Computed properties of WMo2Pt6 (C2/m)

The starting structure is that of MoPt2 (Immm), with 1/3 of the Mo replaced by W in one ordered arrangement.

How was it computed?
We optimised the atoms and lattice with plane-wave PBEsol in VASP, keeping the symmetry. For comparison we relaxed it with the machine-learned potential PET-OMat-S.

Computing times, on virtual CPUs of a shared server
Method | k-points | One run
PBEsol (VASP) | 11×11×3 | 3.9 min on 4 CPUs
SCAN (VASP) | 11×11×3 | 7.8 min on 8 CPUs
PET-OMat-S | n/a | under 1 s on 1 CPU
One run is the wall time to compute the 9-atom cell from scratch, at fixed geometry with those k-points, plus any analysis of its bands, orbitals and charges, which differs between methods.

The density of states is a broadened average over interpolated bands, and can be 20% or more from the value at the Fermi level itself. The k-mesh alone can make changes of about 3% in the density of states, so its trend here is hardly resolved.

Where are the atoms?
The crystal is monoclinic (C2/m). Its primitive cell in extended XYZ format, in Å:
9
Lattice="-1.6289 -1.3735 -4.277 -1.6289 1.3735 -4.277 11.4132 0 -0.0001" pbc="T T T"
Mo 6.801 0 -7.131
Mo 1.354 0 -1.424
W 4.078 0 -4.277
Pt 6.089 0 -2.357
Pt 8.041 0 -0.493
Pt 0.114 0 -8.061
Pt 2.066 0 -6.197
Pt 8.806 0 -5.209
Pt -0.65 0 -3.345

What is known of its stability?
At 0 K, PET-OMat-S finds it unstable, with imaginary vibration in a supercell of 36 atoms (down to 84i cm⁻¹).

What does the calculation predict?
Method | Formation energy (eV/atom) | Volume per atom (Å³) | Bulk modulus (GPa) | Density of states at E_F (states/eV per atom)
PBEsol | −0.395 | 14.90 | n/a | 0.55
PET-OMat-S | −0.370 | 15.39 | 267 | n/a

It has no band gap in PBEsol, and the states at the Fermi level are mainly Pt d and Mo d.